Relaxed structures: SrCa4S5

Films of SrCa4S5 with (11-20) faces were cut to different thicknesses. Each has the bulk's composition, and bare surfaces. Indices refer to the conventional cell of the ordered crystal (R-3m). On the cubic axes of the simpler crystal in which Sr and Ca aren't told apart, (11-20) is of the type {110}. The in-plane lattice was held at the bulk's, and all atoms relaxed.

The (11-20) surface of SrCa4S5 (R-3m), 4.0 Å film, relaxed in PBEsol (VASP):
20
Lattice="16.6446 -0.0001 0 -0.9781 6.92 0 0 0 15.0175" pbc="T T F"
S 8.322 0 6.513
S 1.559 1.251 6.511
S 11.203 2.797 6.489
S 4.463 4.123 6.489
S 14.107 5.669 6.511
Sr -0.489 3.46 6.565
Ca 6.389 2.053 6.804
Ca 9.278 4.867 6.804
Ca 13.15 0.751 6.851
Ca 2.516 6.169 6.851
Ca 9.767 1.407 8.214
Ca 3.006 2.709 8.166
Ca 12.661 4.211 8.166
Ca 5.9 5.513 8.214
Sr 0 0 8.452
S 4.952 0.663 8.529
S 14.596 2.209 8.507
S 7.833 3.46 8.504
S 1.07 4.711 8.507
S 10.714 6.257 8.529

The (11-20) surface of SrCa4S5 (R-3m), 6.1 Å film, relaxed in PBEsol (VASP):
30
Lattice="16.6446 -0.0001 0 -0.9781 6.92 0 0 0 17.035" pbc="T T F"
S 8.322 0 6.53
S 1.642 1.303 6.463
S 11.205 2.801 6.544
Sr -0.489 3.46 6.464
S 4.461 4.119 6.544
S 14.024 5.617 6.463
Ca 13.109 0.741 6.68
Ca 6.39 2.064 6.66
Ca 9.276 4.856 6.66
Ca 2.557 6.179 6.68
Sr 0 0 8.518
S 4.965 0.67 8.518
Ca 9.756 1.398 8.518
S 14.613 2.148 8.518
Ca 3.004 2.713 8.518
S 7.833 3.46 8.518
Ca 12.662 4.206 8.518
S 1.053 4.772 8.518
Ca 5.91 5.522 8.518
S 10.701 6.25 8.518
Ca 13.109 0.741 10.355
Ca 6.39 2.064 10.375
Ca 9.276 4.856 10.375
Ca 2.557 6.179 10.355
S 8.322 0 10.505
S 11.205 2.801 10.491
S 4.461 4.119 10.491
S 1.642 1.303 10.572
Sr -0.489 3.46 10.571
S 14.024 5.617 10.572

The (11-20) surface of SrCa4S5 (R-3m), 8.1 Å film, relaxed in PBEsol (VASP):
40
Lattice="16.6446 -0.0001 0 -0.9781 6.92 0 0 0 19.0526" pbc="T T F"
S 1.639 1.322 6.439
S 14.027 5.598 6.439
S 8.322 0 6.542
S 11.196 2.794 6.538
Sr -0.489 3.46 6.471
S 4.471 4.126 6.538
Ca 13.101 0.719 6.735
Ca 2.566 6.201 6.735
Ca 6.39 2.064 6.751
Ca 9.277 4.856 6.751
Sr 0 0 8.378
Ca 9.764 1.395 8.396
Ca 2.997 2.728 8.368
Ca 12.67 4.192 8.368
Ca 5.902 5.525 8.396
S 4.944 0.673 8.549
S 14.601 2.13 8.46
S 7.833 3.46 8.536
S 1.065 4.79 8.46
S 10.722 6.247 8.549
S 8.322 0 10.517
S 11.212 2.787 10.504
S 4.455 4.133 10.504
S 1.554 1.33 10.592
S 14.112 5.59 10.592
Ca 13.159 0.732 10.685
Ca 6.391 2.065 10.656
Sr -0.489 3.46 10.674
Ca 9.275 4.855 10.656
Ca 2.508 6.188 10.685
Ca 9.766 1.396 12.301
Ca 3.055 2.741 12.318
Ca 12.612 4.179 12.318
Ca 5.901 5.524 12.301
S 4.96 0.666 12.514
S 7.833 3.46 12.511
S 10.707 6.254 12.514
Sr 0 0 12.582
S 14.516 2.138 12.614
S 1.15 4.782 12.614
